Relaxed structures: TaPt5

In TaPt5, every Pt atom was replaced by Ni, Pd, Ir or Au. Each began in the structure of TaPt5, and the atoms and the lattice relaxed within its symmetry.

TaPt5 (C2/m), relaxed in vdW-DF3-opt1 (Quantum ESPRESSO):
{"group": "C2/m", "cell": {"a": 8.957, "b": 3.903, "c": 5.614, "beta": 109.11}, "sites": [["Pt", "2c", 0, 0, 0.5], ["Pt", "4i", 0.1592, 0.5, 0.3233], ["Pt", "4i", 0.1653, 0.5, 0.8325], ["Ta", "2a", 0, 0, 0]]}

TaPd5 (C2/m), relaxed in r2SCAN+rVV10 (our DFT code):
{"group": "C2/m", "cell": {"a": 8.839, "b": 3.836, "c": 5.578, "beta": 108.61}, "sites": [["Pd", "2c", 0, 0, 0.5], ["Pd", "4i", 0.1605, 0.5, 0.3237], ["Pd", "4i", 0.1649, 0.5, 0.8325], ["Ta", "2a", 0, 0, 0]]}

TaAu5 (C2/m), unstable to distortion according to a learned potential, relaxed in PBEsol (our DFT code):
{"group": "C2/m", "cell": {"a": 9.146, "b": 3.723, "c": 6.352, "beta": 108.13}, "sites": [["Au", "2c", 0, 0, 0.5], ["Au", "4i", 0.1589, 0.5, 0.324], ["Au", "4i", 0.1702, 0.5, 0.8429], ["Ta", "2a", 0, 0, 0]]}

TaAu5 (C2/m), unstable to distortion according to a learned potential, relaxed in vdW-DF3-opt1 (Quantum ESPRESSO):
{"group": "C2/m", "cell": {"a": 9.181, "b": 3.713, "c": 6.435, "beta": 108.32}, "sites": [["Au", "2c", 0, 0, 0.5], ["Au", "4i", 0.1592, 0.5, 0.3235], ["Au", "4i", 0.1698, 0.5, 0.843], ["Ta", "2a", 0, 0, 0]]}

TaAu5 (C2/m), unstable to distortion according to a learned potential, relaxed in r2SCAN+rVV10 (our DFT code):
{"group": "C2/m", "cell": {"a": 9.185, "b": 3.655, "c": 6.537, "beta": 108.66}, "sites": [["Au", "2c", 0, 0, 0.5], ["Au", "4i", 0.1598, 0.5, 0.3231], ["Au", "4i", 0.1691, 0.5, 0.8434], ["Ta", "2a", 0, 0, 0]]}

TaAu5 (C2/m), unstable to distortion according to a learned potential, relaxed in HSE06 (our DFT code):
{"group": "C2/m", "cell": {"a": 9.295, "b": 3.537, "c": 6.841, "beta": 110.0}, "sites": [["Au", "2c", 0, 0, 0.5], ["Au", "4i", 0.1609, 0.5, 0.3217], ["Au", "4i", 0.1677, 0.5, 0.8439], ["Ta", "2a", 0, 0, 0]]}
